Computed properties of Ca6NiSb2 (P-62m)

The starting structure is a calculated one from the Alexandria database (agm002203291).

The geometry is from r2SCAN (our DFT code, 500 eV cutoff) under symmetry constraints. Single-point runs followed with the hybrid HSE06 (our DFT code). Values from PBEsol (our DFT code) and the machine-learned potential SevenNet-l3i5 follow a separate relaxation.

Computing times, on virtual CPUs of a shared AMD EPYC server
Method | k-points | One run
r2SCAN (our DFT code) | 5×5×8 | 82 s on 1 CPU
r2SCAN (VASP) | 5×5×8 | not given
PBEsol (our DFT code) | 5×5×8 | 58 s on 1 CPU
r2SCAN (our DFT code, second run) | 5×5×8 | 48 s on 1 CPU
MS-PBEl (VASP) | 5×5×8 | not given
HSE06 (our DFT code) | 5×5×8 | 83 s on 8 CPUs
SevenNet-l3i5 | n/a | under 1 s on 1 CPU
PBEsol+DMFT (w2dynamics) | 8×6×6 | not given
One run is the wall time to compute the 9-atom cell from scratch, at fixed geometry with those k-points, plus any analysis of its bands, orbitals and charges, which differs between methods. DMFT's k-points and times are for primitive cells, which can have fewer atoms, and one run covers its bands and all the iterations of its loop.

The properties listed below are for a state with no moment on Ni. HSE06 tends to make a metal's bands too wide and its moments too large, so a GGA is often nearer to measurement. The density of states is a broadened average over interpolated bands, and can be 20% or more from the value at the Fermi level itself.

The crystal is hexagonal (P-62m). Its primitive cell in extended XYZ format, in Å:
9
Lattice="8.2979 0 0 -4.149 7.1862 0 0 0 4.4725" pbc="T T T"
Ca 3.393 0 0
Ca 2.453 4.248 0
Ca -1.696 2.938 0
Ca 6.283 0 2.236
Ca 1.008 1.745 2.236
Ca -3.141 5.441 2.236
Ni 0 0 0
Sb 0 4.791 2.236
Sb 4.149 2.395 2.236

At 0 K, PBEsol finds no imaginary vibration at the zone centre.

Property | Method and value
Formation energy (eV/atom) | r2SCAN gives −0.657, PBEsol gives −0.586, SevenNet-l3i5 gives −0.624
Volume per atom (Å³) | r2SCAN gives 29.63, PBEsol gives 28.59, SevenNet-l3i5 gives 30.50
Bulk modulus (GPa) | PBEsol gives 39, SevenNet-l3i5 gives 32
Density of states at E_F (states/eV per atom) | r2SCAN gives 0.63, HSE06 gives 0.53, PBEsol gives 0.68
Shear modulus (GPa) | PBEsol gives 22, SevenNet-l3i5 gives 14
Debye temperature from elasticity (K) | PBEsol gives 272, SevenNet-l3i5 gives 223
Highest phonon at Γ (cm⁻¹) | PBEsol gives 227, SevenNet-l3i5 gives 196

It has no band gap in r2SCAN. It has none in HSE06 either. Dynamical mean-field theory (PBEsol+DMFT in w2dynamics; U = 8.5 eV and J = 0.93 eV on Ni d; a static U of 2 eV on Sb p) describes the paramagnet at 600 K. Such results depend on U and J, and some true Mott insulators stay metals. The paramagnet is a Fermi liquid. It has a mass enhancement of 1.0 and no large unscreened d moment.